Relaxed structures: MnCoSn2

Films of MnCoSn2 with (110) faces were cut to different thicknesses. Each has the bulk's composition, and bare surfaces. The in-plane lattice was held at the bulk's, and all atoms relaxed.

The (110) surface of MnCoSn2 (Fm-3m), 4.4 Å film, spin-polarized, not the ground state, relaxed in PBEsol (VASP):
8
Lattice="4.4615 0 0 0 6.3096 0 0 0 15.2224" pbc="T T F"
Sn 0 1.636 6.207
Sn 0 4.674 6.207
Mn 2.231 0 6.681
Co 2.231 3.155 6.891
Co 0 0 8.331
Mn 0 3.155 8.541
Sn 2.231 1.519 9.016
Sn 2.231 4.791 9.016

The (110) surface of MnCoSn2 (Fm-3m), 6.7 Å film, spin-polarized, not the ground state, relaxed in PBEsol (VASP):
12
Lattice="4.4615 0 0 0 6.3096 0 0 0 17.4448" pbc="T T F"
Sn 0 1.639 6.22
Sn 0 4.67 6.22
Mn 2.231 0 6.425
Co 2.231 3.155 6.803
Co 0 0 8.722
Sn 2.231 1.51 8.722
Mn 0 3.155 8.722
Sn 2.231 4.8 8.722
Co 2.231 3.155 10.642
Mn 2.231 0 11.02
Sn 0 1.639 11.225
Sn 0 4.67 11.225

The (110) surface of MnCoSn2 (Fm-3m), 8.9 Å film, spin-polarized, not the ground state, relaxed in PBEsol (VASP):
16
Lattice="4.4615 0 0 0 6.3096 0 0 0 19.6671" pbc="T T F"
Sn 0 1.611 6.167
Sn 0 4.699 6.167
Mn 2.231 0 6.503
Co 2.231 3.155 6.903
Mn 0 3.155 8.455
Co 0 0 8.56
Sn 2.231 1.513 8.809
Sn 2.231 4.796 8.809
Sn 0 1.642 10.858
Sn 0 4.668 10.858
Co 2.231 3.155 11.107
Mn 2.231 0 11.212
Co 0 0 12.764
Mn 0 3.155 13.164
Sn 2.231 1.544 13.5
Sn 2.231 4.766 13.5
